Orthorhombic ZrVPd2Si4 from first principles

This crystal was modelled from ZrTiPd2Si4 (Pm; itself made from TiSi by substitution) by replacing Ti by V.

We optimised the atoms and lattice with plane-wave PBEsol in VASP, keeping the symmetry. For comparison we relaxed it with the machine-learned potential PET-OMAD-S.

Computing times, on virtual CPUs of a shared Intel Xeon server
Method | k-points | One run
PBEsol (VASP) | 8×10×6 | 2.8 min on 2 CPUs
r2SCAN (VASP) | 8×10×6 | 2.1 min on 4 CPUs
PET-OMAD-S | n/a | under 1 s on 1 CPU
One run is the wall time to compute the 8-atom cell from scratch, at fixed geometry with those k-points, plus any analysis of its bands, orbitals and charges, which differs between methods.

The cell's proportions changed by 29% as it relaxed. A machine-learned potential finds that this structure, once disturbed, distorts and gains at least 12 meV per atom. The relaxed crystal lies within 0.1 Å of the higher symmetry P4/mmm. In a test of crystals so near a higher symmetry, about one in twenty had stopped over 1 meV per atom short of its minimum. The density of states is a broadened average over interpolated bands, and can be 20% or more from the value at the Fermi level itself.

The crystal is orthorhombic (Pmmm). Its primitive cell in extended XYZ format, in Å:
8
Lattice="4.1634 0 0.0062 0 4.141 0 -0.0098 0 6.598" pbc="T T T"
Si 3.117 2.07 3.479
Si 1.036 0 3.478
Si 1.031 0 6.422
Si 3.113 2.07 6.427
V 1.034 2.07 4.95
Zr 1.038 2.07 1.651
Pd 3.12 0 1.654
Pd 3.115 0 4.953

Method | Formation energy (eV/atom) | Volume per atom (Å³) | Bulk modulus (GPa) | Density of states at E_F (states/eV per atom)
PBEsol | −0.558 | 14.22 | n/a | 0.52
PET-OMAD-S | −0.582 | 14.16 | 161 | n/a

It has no band gap in PBEsol.

At 0 K, PET-OMAD-S finds it unstable, with imaginary vibration in a supercell of 64 atoms (down to 41i cm⁻¹).